Relaxed structures: InBAsBi

The amount of Se in InBAsBi was varied, by putting it in place of one Bi atom in cells of 28 and 16 atoms. In each cell the atoms and the lattice relaxed.

Se substituting for Bi in InBAsBi (R3m), 14.3% Se, relaxed in r2SCAN (VASP):
{"group": "R3", "cell": {"a": 10.804, "c": 20.378}, "sites": [["As", "3a", 0, 0, 0.3912], ["As", "9b", 0.0487, 0.2384, 0.0559], ["As", "9b", 0.1456, 0.7123, 0.3926], ["B", "3a", 0, 0, 0.4914], ["B", "9b", 0.0495, 0.2372, 0.1569], ["B", "9b", 0.1485, 0.7121, 0.493], ["Bi", "9b", 0.0481, 0.2407, 0.5291], ["Bi", "9b", 0.1439, 0.7172, 0.8634], ["In", "3a", 0, 0, 0.0013], ["In", "9b", 0.0463, 0.2376, 0.6713], ["In", "9b", 0.1398, 0.7105, 0.0063], ["Se", "3a", 0, 0, 0.8613]]}

Se substituting for Bi in InBAsBi (R3m), 14.3% Se, relaxed in PBE (VASP):
{"group": "R3", "cell": {"a": 10.88, "c": 20.659}, "sites": [["As", "3a", 0, 0, 0.6082], ["As", "9b", 0.0455, 0.8125, 0.2737], ["As", "9b", 0.1426, 0.4273, 0.6096], ["B", "3a", 0, 0, 0.5089], ["B", "9b", 0.0443, 0.8186, 0.1742], ["B", "9b", 0.1458, 0.4291, 0.5096], ["Bi", "9b", 0.0517, 0.8106, 0.8036], ["Bi", "9b", 0.1408, 0.4251, 0.1381], ["In", "3a", 0, 0, 0.9972], ["In", "9b", 0.044, 0.8065, 0.6606], ["In", "9b", 0.1422, 0.4293, 0.996], ["Se", "3a", 0, 0, 0.1399]]}

Se substituting for Bi in InBAsBi (R3m), 25% Se, relaxed in r2SCAN (VASP):
16
Lattice="-4.0279 7.2937 0.0009 -4.0279 -7.2937 -0.0009 4.0279 -2.4308 6.7372" pbc="T T T"
Bi -1.987 -3.601 2.754
Se -0.012 -0.348 2.81
Bi -4.04 -0.008 2.831
Bi -2.064 3.692 2.755
B -0.012 -4.878 3.549
B -1.856 -1.258 3.509
B 1.833 -1.258 3.509
B -4.04 -4.309 3.695
As -0.012 -4.808 5.595
As -2.004 -1.235 5.573
As 1.981 -1.235 5.573
As -0.012 2.436 5.592
In -1.993 -6.127 6.581
In -2.058 1.167 6.582
In -0.012 -2.436 6.704
In -0.012 4.821 6.698

Se substituting for Bi in InBAsBi (R3m), 25% Se, relaxed in PBE (VASP):
16
Lattice="-4.0583 7.3834 -0.008 -4.0583 -7.3834 0.008 4.0583 -2.4689 6.8187" pbc="T T T"
Bi -1.998 -3.643 2.802
Se -0.012 -0.377 2.85
Bi -2.084 3.74 2.794
Bi -4.07 -0.014 2.888
B -0.012 -4.944 3.599
B -1.844 -1.285 3.555
B 1.821 -1.285 3.555
B -4.07 -4.352 3.744
As -2.014 -1.254 5.627
As 1.991 -1.254 5.627
As -0.012 2.436 5.628
As -0.012 -4.85 5.655
In -1.994 -6.208 6.667
In -2.087 1.176 6.659
In -0.012 4.856 6.743
In -0.012 -2.458 6.808
